Relaxed structures: MoCrS6

In MoCrS6, every S atom was replaced by Se or Te. Each began in the structure of MoCrS6, and the atoms and the lattice relaxed within its symmetry.

MoCrSe6 (Fm-3m), held on the lattice of MoCrS6, spin-polarized, relaxed in PBE (VASP):
{"group": "Fm-3m", "cell": {"a": 9.179}, "sites": [["Cr", "4a", 0, 0, 0], ["Mo", "4b", 0, 0, 0.5], ["Se", "24e", 0, 0, 0.2448]]}
